In3Ga3NSb5 (Pmm2)

In3Ga3NSb5 was derived from In3Ga3AsSb5 (Pmm2; itself made from InSb by substitution) by replacing As by N.

Structure relaxed by r2SCAN in the program VASP. Also run on that structure: the hybrid HSE06 (VASP). Relaxed separately: PBEsol (VASP).

Computing times, on virtual CPUs of a shared Intel Xeon server
Method | k-points | One run
r2SCAN (VASP) | 6×6×4 | 4 min on 8 CPUs
PBEsol (VASP) | 6×6×4 | 3.9 min on 6 CPUs
TPSS (VASP) | 6×6×4 | 7.4 min on 4 CPUs
HSE06 (VASP) | 8×8×4 | 2.9 h on 16 CPUs
One run is the wall time to compute the 12-atom cell from scratch, at fixed geometry with those k-points, plus any analysis of its bands, orbitals and charges, which differs between methods. HSE06 (VASP) takes its exact exchange from every second k-point along each axis.

An atom moved by 1.0 Å as the cell relaxed, so its bonds may not be those that it was built with. The cell's proportions changed by 65% as it relaxed. A machine-learned potential finds that this structure, once disturbed, distorts and gains at least 44 meV per atom. Optical values are for the mean permittivity over polarisations, from direct transitions, broadened by 0.1 eV or more, and lack excitons, local fields and phonons. They have a k-mesh of their own (8×8×6), which can leave them a few per cent off. Free electrons have Gaussian fillings of 0.2 eV here, and an assumed damping of 0.1 eV. In tests on known metals, the reflectance of orange or red light was typically 5 points off, but up to 30 in coloured ones such as copper and gold. In tests on known crystals, the index and extinction at 193 nm were typically 0.1 off, and at times 0.6. HSE06 tends to make a metal's bands too wide and its moments too large, so a GGA is often nearer to measurement. The density of states is a broadened average over interpolated bands, and can be 20% or more from the value at the Fermi level itself.

Orthorhombic, Pmm2 (No. 25), with a = 4.363 Å, b = 5.684 Å, c = 11.797 Å
Ga 1a (0, 0, 0.0782), 1a (0, 0, 0.4015), 1d (1/2, 1/2, 0.9321)
N 1b (0, 1/2, 0.6450)
In 1d (1/2, 1/2, 0.6934), 1a (0, 0, 0.7255), 1d (1/2, 1/2, 0.2924)
Sb 1c (1/2, 0, 0.8966), 1c (1/2, 0, 0.5618), 1b (0, 1/2, 0.4693), 1c (1/2, 0, 0.2359), 1b (0, 1/2, 0.0682)

Property | r2SCAN | HSE06 | PBEsol
Formation energy (eV/atom) | 0.167 | n/a | 0.161
Volume per atom (Å³) | 24.38 | n/a | 23.60
Reflectance at 589 nm (%) | 69.2 | n/a | 72.6
Refractive index at 589 nm | 2.54 | n/a | 2.45
Extinction coefficient at 193 nm | 2.15 | n/a | 2.21
Density of states within 0.4 eV of E_F (states/eV per atom) | 0.42 | 0.36 | 0.45

It has no band gap in r2SCAN. It has none in HSE06 either. The machine-learned potential PET-OMAD-S has no result, as it relaxes the crystal to another structure.

In r2SCAN it is unstable against its elements.